Relaxed structures: AlNbAs2Cl2

Hydrostatic pressure was applied to AlNbAs2Cl2. The atoms and the lattice relaxed at each pressure.

AlNbAs2Cl2 (P2/m), at 2 GPa, relaxed in r2SCAN+D3(BJ) (VASP):
{"group": "P2/m", "cell": {"a": 6.018, "b": 2.993, "c": 6.614, "beta": 97.45}, "sites": [["Al", "1a", 0, 0, 0], ["As", "2n", 0.271, 0.5, 0.8428], ["Cl", "2m", 0.2619, 0, 0.3407], ["Nb", "1f", 0, 0.5, 0.5]]}

AlNbAs2Cl2 (P2/m), at 2 GPa, relaxed in PBE+D3(BJ) (VASP):
{"group": "P2/m", "cell": {"a": 5.912, "b": 2.986, "c": 6.59, "beta": 98.02}, "sites": [["Al", "1a", 0, 0, 0], ["As", "2n", 0.2807, 0.5, 0.8451], ["Cl", "2m", 0.2644, 0, 0.341], ["Nb", "1f", 0, 0.5, 0.5]]}

AlNbAs2Cl2 (P2/m), at 4 GPa, relaxed in r2SCAN+D3(BJ) (VASP):
{"group": "P2/m", "cell": {"a": 5.891, "b": 2.972, "c": 6.562, "beta": 97.92}, "sites": [["Al", "1a", 0, 0, 0], ["As", "2n", 0.2775, 0.5, 0.8451], ["Cl", "2m", 0.2657, 0, 0.3393], ["Nb", "1f", 0, 0.5, 0.5]]}

AlNbAs2Cl2 (P2/m), at 4 GPa, relaxed in PBE+D3(BJ) (VASP):
{"group": "P2/m", "cell": {"a": 5.794, "b": 2.966, "c": 6.543, "beta": 98.32}, "sites": [["Al", "1a", 0, 0, 0], ["As", "2n", 0.2865, 0.5, 0.8463], ["Cl", "2m", 0.268, 0, 0.3393], ["Nb", "1f", 0, 0.5, 0.5]]}

AlNbAs2Cl2 (P2/m), at 8 GPa, relaxed in r2SCAN+D3(BJ) (VASP):
{"group": "P2/m", "cell": {"a": 5.706, "b": 2.94, "c": 6.483, "beta": 98.73}, "sites": [["Al", "1a", 0, 0, 0], ["As", "2n", 0.2867, 0.5, 0.8486], ["Cl", "2m", 0.2707, 0, 0.3373], ["Nb", "1f", 0, 0.5, 0.5]]}

AlNbAs2Cl2 (P2/m), at 8 GPa, relaxed in PBE+D3(BJ) (VASP):
{"group": "P2/m", "cell": {"a": 5.625, "b": 2.933, "c": 6.473, "beta": 98.96}, "sites": [["Al", "1a", 0, 0, 0], ["As", "2n", 0.2943, 0.5, 0.8483], ["Cl", "2m", 0.2726, 0, 0.337], ["Nb", "1f", 0, 0.5, 0.5]]}
